Relaxed structures: GaAlN2

In GaAlN2, every Ga atom was replaced by B, Sc or In. Each began in the structure of GaAlN2, and the atoms and the lattice relaxed within its symmetry.

BAlN2 (P3m1), relaxed in LDA:
{"group": "P3m1", "cell": {"a": 2.827, "c": 4.632}, "sites": [["Al", "1a", 0, 0, 0.4958], ["B", "1c", "2/3", "1/3", 0.0138], ["N", "1a", 0, 0, 0.901], ["N", "1c", "2/3", "1/3", 0.3393]]}

ScAlN2 (P3m1), relaxed in LDA:
{"group": "P3m1", "cell": {"a": 3.305, "c": 5.034}, "sites": [["Al", "1a", 0, 0, 0.4956], ["N", "1a", 0, 0, 0.8664], ["N", "1c", "2/3", "1/3", 0.4053], ["Sc", "1c", "2/3", "1/3", 0.9826]]}

ScAlN2 (P3m1), held on the lattice of GaAlN2, relaxed in LDA:
{"group": "P3m1", "cell": {"a": 3.119, "c": 5.053}, "sites": [["Al", "1a", 0, 0, 0.498], ["N", "1a", 0, 0, 0.8567], ["N", "1c", "2/3", "1/3", 0.4005], ["Sc", "1c", "2/3", "1/3", 0.9948]]}
